Trigonal InAl3O6 from first principles

InAl3O6 was built from InAl3O6 (R3; itself made from Al2O3 by substitution) by rearranging the Al and In atoms into a pattern of space group R3.

Method
The geometry is from PBE (VASP, 520 eV cutoff) under symmetry constraints. Single-point runs followed with the hybrid HSE06@PBE (GPAW) and r2SCAN+rVV10 (VASP). Values from the machine-learned potential MACE-MPA-0 follow a separate relaxation.

Computing times, on virtual CPUs of a shared server
Method | k-points | One run
PBE (VASP) | 5×5×5 | not given
r2SCAN+rVV10 (VASP) | 5×5×5 | not given
HSE06@PBE (GPAW) | 3×3×3 | 9.9 min on 6 CPUs
MACE-MPA-0 | n/a | 1 s on 1 CPU
One run is the wall time to compute the 20-atom cell from scratch, at fixed geometry with those k-points, plus any analysis of its bands, orbitals and charges, which differs between methods.

In PBE, the valence edge lies off the points of symmetry and was only roughly located, which at times puts the hole mass 10% or more off.

Structure
data_InAl3O6
_symmetry_space_group_name_H-M 'R32'
_symmetry_Int_Tables_number 155
_cell_length_a 5.006
_cell_length_b 5.006
_cell_length_c 27.087
_cell_angle_alpha 90
_cell_angle_beta 90
_cell_angle_gamma 120
loop_
_atom_site_label
_atom_site_fract_x
_atom_site_fract_y
_atom_site_fract_z
O1 0.3999 0.0263 0.0862
O2 0 0.6662 0
O3 0 0.6917 0.5
Al1 0 0 0.1985
Al2 0 0 0.3014
Al3 0 0 0.451
In1 0 0 0.0565

Al has 6 O at 1.86 to 2.06 Å; In has 6 O at 2.10 to 2.27 Å.

Stability
At 0 K, MACE-MPA-0 finds no imaginary vibration in a supercell of 80 atoms. In PBE another ordering, of space group R3, lies 3 meV/atom lower.

Properties
Property | Method and value
Band gap (eV) | PBE gives 3.48, HSE06@PBE gives 5.17, r2SCAN+rVV10 gives 4.16
Formation energy (eV/atom) | PBE gives −2.596, MACE-MPA-0 gives −2.750
Volume per atom (Å³) | PBE gives 9.80, MACE-MPA-0 gives 9.75
Bulk modulus (GPa) | MACE-MPA-0 gives 208
Harmonic-mean electron mass (m_e) | PBE gives 0.344
Harmonic-mean hole mass (m_e) | PBE gives 1.91

In PBE the gap is indirect; the valence edge is mainly O p; the conduction edge is mainly O s and In s.